Relaxed structures: Sn2PtS6

In Sn2PtS6, every Sn atom was replaced by Ge, Mo or Pb. Each began in the structure of Sn2PtS6, and the atoms and the lattice relaxed within its symmetry.

Sn2PtS6 (C2/m), relaxed in rVV10 (our DFT code):
{"group": "C2/m", "cell": {"a": 12.948, "b": 3.707, "c": 8.446, "beta": 101.18}, "sites": [["Pt", "2c", 0, 0, 0.5], ["S", "4i", 0.0315, 0.5, 0.3253], ["S", "4i", 0.1349, 0, 0.0424], ["S", "4i", 0.1849, 0, 0.6259], ["Sn", "4i", 0.1638, 0.5, 0.8339]]}

Sn2PtS6 (C2/m), relaxed in r2SCAN+rVV10 (our DFT code):
{"group": "C2/m", "cell": {"a": 13.174, "b": 3.625, "c": 8.442, "beta": 103.93}, "sites": [["Pt", "2c", 0, 0, 0.5], ["S", "4i", 0.0269, 0.5, 0.3273], ["S", "4i", 0.1384, 0, 0.0367], ["S", "4i", 0.1824, 0, 0.6284], ["Sn", "4i", 0.165, 0.5, 0.8332]]}

Mo2PtS6 (C2/m), relaxed in r2SCAN+rVV10 (our DFT code):
{"group": "C2/m", "cell": {"a": 13.062, "b": 3.338, "c": 7.981, "beta": 106.16}, "sites": [["Mo", "4i", 0.1818, 0.5, 0.8778], ["Pt", "2c", 0, 0, 0.5], ["S", "4i", 0.0121, 0.5, 0.2971], ["S", "4i", 0.1286, 0, 0.0505], ["S", "4i", 0.1855, 0, 0.6481]]}

Pb2PtS6 (C2/m), relaxed in r2SCAN+rVV10 (our DFT code):
{"group": "C2/m", "cell": {"a": 12.82, "b": 3.724, "c": 8.461, "beta": 99.48}, "sites": [["Pb", "4i", 0.1601, 0.5, 0.8355], ["Pt", "2c", 0, 0, 0.5], ["S", "4i", 0.0373, 0.5, 0.3349], ["S", "4i", 0.1315, 0, 0.0522], ["S", "4i", 0.1811, 0, 0.6185]]}

Pb2PtS6 (C2/m), relaxed in rev-vdW-DF2 (CP2K):
{"group": "C2/m", "cell": {"a": 12.005, "b": 3.821, "c": 8.426, "beta": 93.15}, "sites": [["Pb", "4i", 0.161, 0.5, 0.8343], ["Pt", "2c", 0, 0, 0.5], ["S", "4i", 0.0465, 0.5, 0.3322], ["S", "4i", 0.119, 0, 0.0607], ["S", "4i", 0.1883, 0, 0.6071]]}

Mo2PtS6 (C2/m), held on the lattice of Sn2PtS6, relaxed in rVV10 (our DFT code):
{"group": "C2/m", "cell": {"a": 12.951, "b": 3.707, "c": 8.448, "beta": 101.21}, "sites": [["Mo", "4i", 0.1813, 0.5, 0.877], ["Pt", "2c", 0, 0, 0.5], ["S", "4i", 0.0095, 0.5, 0.3103], ["S", "4i", 0.1304, 0, 0.0434], ["S", "4i", 0.1852, 0, 0.662]]}

Mo2PtS6 (C2/m), held on the lattice of Sn2PtS6, relaxed in r2SCAN+rVV10 (our DFT code):
{"group": "C2/m", "cell": {"a": 13.173, "b": 3.625, "c": 8.444, "beta": 103.94}, "sites": [["Mo", "4i", 0.1815, 0.5, 0.8782], ["Pt", "2c", 0, 0, 0.5], ["S", "4i", 0.0075, 0.5, 0.3131], ["S", "4i", 0.1328, 0, 0.0406], ["S", "4i", 0.1816, 0, 0.6638]]}
